Crystal record: CsAsS2 (R-3m)

CsAsS2 was modelled from CsBiS2 (R-3m) by replacing Bi by As.

HSE06: hybrid DFT (VASP), gave the structure
r2SCAN: meta-GGA DFT (VASP), relaxed for itself
MACE-MPA-0: machine-learned potential, relaxed for itself
rSCAN: meta-GGA DFT (GPAW), at the HSE06 geometry

Computing times, on virtual CPUs of a shared Intel Xeon server
Method | k-points | One run
HSE06 (VASP) | 6×6×6 | not given
r2SCAN (VASP) | 9×9×9 | not given
rSCAN (GPAW) | 9×9×9 | 12 min on 2 CPUs
TASK (GPAW) | 9×9×9 | 6.3 min on 2 CPUs
DD-RSH-CAM (VASP) | 5×5×5 | not given
MACE-MPA-0 | n/a | under 1 s on 1 CPU
One run is the wall time to compute the 4-atom cell from scratch, at fixed geometry with those k-points, plus any analysis of its bands, orbitals and charges, which differs between methods. One run of DD-RSH-CAM (VASP) leaves out the run for its permittivity. Semilocal runs correct the energies, forces and stresses of HSE06 (VASP) for a coarse k-mesh, and a single run's time leaves them out.

A machine-learned potential finds that this structure, once disturbed, distorts and gains at least 132 meV per atom. The formation energy's elemental references include the S8 molecule.

Property | Method and value
Band gap (eV) | HSE06 gives 1.40, r2SCAN gives 1.07, rSCAN gives 1.01
Formation energy (eV/atom) | HSE06 gives −0.428, r2SCAN gives −0.553, MACE-MPA-0 gives −0.450
Volume per atom (Å³) | HSE06 gives 25.60, r2SCAN gives 25.97, MACE-MPA-0 gives 26.95
Bulk modulus (GPa) | MACE-MPA-0 gives 42
Harmonic-mean electron mass (m_e) | r2SCAN gives 0.230
Harmonic-mean hole mass (m_e) | r2SCAN gives 0.63

In HSE06 the gap is indirect; the conduction edge is mainly As p and S s. Local-orbital vdW-DF-C09 in the program SIESTA disagrees on the formation energy, giving −0.786 eV/atom.

At 0 K, PBEsol in the program VASP finds a vibration that is very soft or unstable, though local-orbital vdW-DF-C09 in the program SIESTA finds no imaginary vibration at the zone centre.

{"space_group": "R-3m (No. 166, hexagonal axes)", "abc_angstrom": [3.863, 3.863, 23.769], "angles": [90, 90, 120], "sites": [["S", "6c", 0, 0, 0.2241], ["Cs", "3a", 0, 0, 0], ["As", "3b", 0, 0, 0.5]]}

As has 6 S at 2.61 Å.